Relaxed structures: KIBr2

In KIBr2, one Br atom in 14 was replaced by Cl, Se or Te. All runs used one cell of 28 atoms, in which the atoms and the lattice relaxed.

Cl substituting for Br in KIBr2 (R-3m), 1 in 14, relaxed in r2SCAN (our DFT code) (doubtful):
{"group": "R3", "cell": {"a": 13.768, "c": 24.577}, "sites": [["Br", "3a", 0, 0, 0.6048], ["Br", "9b", 0.0461, 0.239, 0.2782], ["Br", "9b", 0.0472, 0.2379, 0.0564], ["Br", "9b", 0.1339, 0.703, 0.6106], ["Br", "9b", 0.1502, 0.7197, 0.3889], ["Cl", "3a", 0, 0, 0.3886], ["I", "3a", 0, 0, 0.4952], ["I", "9b", 0.0459, 0.2376, 0.1673], ["I", "9b", 0.1423, 0.7113, 0.4998], ["K", "3a", 0, 0, 0.9989], ["K", "9b", 0.0544, 0.2417, 0.6639], ["K", "9b", 0.1482, 0.7111, 0.0057]]}

Cl substituting for Br in KIBr2 (R-3m), 1 in 14, relaxed in PBEsol (our DFT code):
{"group": "R3", "cell": {"a": 13.884, "c": 23.88}, "sites": [["Br", "3a", 0, 0, 0.3924], ["Br", "9b", 0.037, 0.8013, 0.0534], ["Br", "9b", 0.0542, 0.8159, 0.28], ["Br", "9b", 0.1385, 0.4255, 0.3864], ["Br", "9b", 0.1434, 0.4276, 0.613], ["Cl", "3a", 0, 0, 0.6133], ["I", "3a", 0, 0, 0.5046], ["I", "9b", 0.0456, 0.8089, 0.1666], ["I", "9b", 0.1412, 0.4276, 0.4997], ["K", "3a", 0, 0, 0.0004], ["K", "9b", 0.0439, 0.8156, 0.6623], ["K", "9b", 0.1469, 0.4249, 0.0017]]}

Cl substituting for Br in KIBr2 (R-3m), 1 in 14, relaxed in HSE06 (VASP):
{"group": "R3", "cell": {"a": 13.968, "c": 24.503}, "sites": [["Br", "3a", 0, 0, 0.6039], ["Br", "9b", 0.0465, 0.2396, 0.2772], ["Br", "9b", 0.0479, 0.2387, 0.0569], ["Br", "9b", 0.1361, 0.7062, 0.6102], ["Br", "9b", 0.1477, 0.7184, 0.3899], ["Cl", "3a", 0, 0, 0.3893], ["I", "3a", 0, 0, 0.4949], ["I", "9b", 0.0467, 0.2385, 0.167], ["I", "9b", 0.1422, 0.7123, 0.5002], ["K", "3a", 0, 0, 0.9997], ["K", "9b", 0.0527, 0.2403, 0.665], ["K", "9b", 0.1484, 0.7113, 0.0042]]}

Se substituting for Br in KIBr2 (R-3m), 1 in 14, spin-polarized, relaxed in r2SCAN (our DFT code):
{"group": "R3", "cell": {"a": 13.759, "c": 24.792}, "sites": [["Br", "3a", 0, 0, 0.6086], ["Br", "9b", 0.0396, 0.2405, 0.0585], ["Br", "9b", 0.0547, 0.2348, 0.2784], ["Br", "9b", 0.1271, 0.7056, 0.3924], ["Br", "9b", 0.1609, 0.7323, 0.6117], ["I", "3a", 0, 0, 0.4826], ["I", "9b", 0.0486, 0.2389, 0.1684], ["I", "9b", 0.1435, 0.7186, 0.5019], ["K", "3a", 0, 0, 0.0081], ["K", "9b", 0.035, 0.2221, 0.6677], ["K", "9b", 0.137, 0.7261, 0.9937], ["Se", "3a", 0, 0, 0.3822]]}

Se substituting for Br in KIBr2 (R-3m), 1 in 14, spin-polarized, relaxed in PBEsol (our DFT code):
{"group": "R3", "cell": {"a": 13.905, "c": 23.988}, "sites": [["Br", "3a", 0, 0, 0.3912], ["Br", "9b", 0.0395, 0.7966, 0.2775], ["Br", "9b", 0.0629, 0.8236, 0.0523], ["Br", "9b", 0.1325, 0.429, 0.6105], ["Br", "9b", 0.1553, 0.434, 0.3849], ["I", "3a", 0, 0, 0.5175], ["I", "9b", 0.0508, 0.8096, 0.165], ["I", "9b", 0.144, 0.4301, 0.4977], ["K", "3a", 0, 0, 0.9936], ["K", "9b", 0.0598, 0.805, 0.6704], ["K", "9b", 0.1463, 0.444, 0.0003], ["Se", "3a", 0, 0, 0.6219]]}

Se substituting for Br in KIBr2 (R-3m), 1 in 14, spin-polarized, relaxed in HSE06 (VASP):
{"group": "R3", "cell": {"a": 14.011, "c": 24.688}, "sites": [["Br", "3a", 0, 0, 0.3886], ["Br", "9b", 0.0426, 0.7969, 0.2741], ["Br", "9b", 0.0621, 0.8245, 0.0559], ["Br", "9b", 0.1354, 0.4269, 0.6077], ["Br", "9b", 0.1513, 0.432, 0.3889], ["I", "3a", 0, 0, 0.514], ["I", "9b", 0.052, 0.8102, 0.1653], ["I", "9b", 0.1435, 0.4286, 0.4985], ["K", "3a", 0, 0, 0.9938], ["K", "9b", 0.0576, 0.8026, 0.6735], ["K", "9b", 0.1472, 0.4424, 0.9993], ["Se", "3a", 0, 0, 0.6139]]}

Te substituting for Br in KIBr2 (R-3m), 1 in 14, spin-polarized, relaxed in r2SCAN (our DFT code):
{"group": "R3", "cell": {"a": 13.054, "c": 24.501}, "sites": [["Br", "3a", 0, 0, 0.3738], ["Br", "9b", 0.077, 0.2202, 0.0627], ["Br", "9b", 0.0789, 0.676, 0.9329], ["Br", "9b", 0.1342, 0.3886, 0.6052], ["Br", "9b", 0.1963, 0.4605, 0.3834], ["I", "3a", 0, 0, 0.5075], ["I", "9b", 0.0708, 0.8334, 0.1667], ["I", "9b", 0.1636, 0.4192, 0.4932], ["K", "3a", 0, 0, 0.9591], ["K", "9b", 0.0074, 0.5596, 0.3896], ["K", "9b", 0.0077, 0.2148, 0.3141], ["Te", "3a", 0, 0, 0.6165]]}

Te substituting for Br in KIBr2 (R-3m), 1 in 14, spin-polarized, relaxed in PBEsol (our DFT code):
{"group": "R3", "cell": {"a": 13.016, "c": 23.839}, "sites": [["Br", "3a", 0, 0, 0.3755], ["Br", "9b", 0.0716, 0.2179, 0.0618], ["Br", "9b", 0.0806, 0.6773, 0.9353], ["Br", "9b", 0.1344, 0.3892, 0.6071], ["Br", "9b", 0.197, 0.0646, 0.7128], ["I", "3a", 0, 0, 0.5071], ["I", "9b", 0.072, 0.837, 0.1669], ["I", "9b", 0.1648, 0.4208, 0.4916], ["K", "3a", 0, 0, 0.9542], ["K", "9b", 0.0077, 0.5633, 0.3908], ["K", "9b", 0.0088, 0.2158, 0.3149], ["Te", "3a", 0, 0, 0.6198]]}

Te substituting for Br in KIBr2 (R-3m), 1 in 14, spin-polarized, relaxed in HSE06 (VASP):
{"group": "R3", "cell": {"a": 13.407, "c": 24.77}, "sites": [["Br", "3a", 0, 0, 0.6259], ["Br", "9b", 0.0661, 0.2644, 0.062], ["Br", "9b", 0.0726, 0.2196, 0.2788], ["Br", "9b", 0.082, 0.6698, 0.4018], ["Br", "9b", 0.2039, 0.4431, 0.6058], ["I", "3a", 0, 0, 0.492], ["I", "9b", 0.0733, 0.2473, 0.1709], ["I", "9b", 0.1604, 0.7329, 0.5024], ["K", "3a", 0, 0, 0.0305], ["K", "9b", 0.0027, 0.2095, 0.6828], ["K", "9b", 0.1193, 0.7691, 0.951], ["Te", "3a", 0, 0, 0.3848]]}
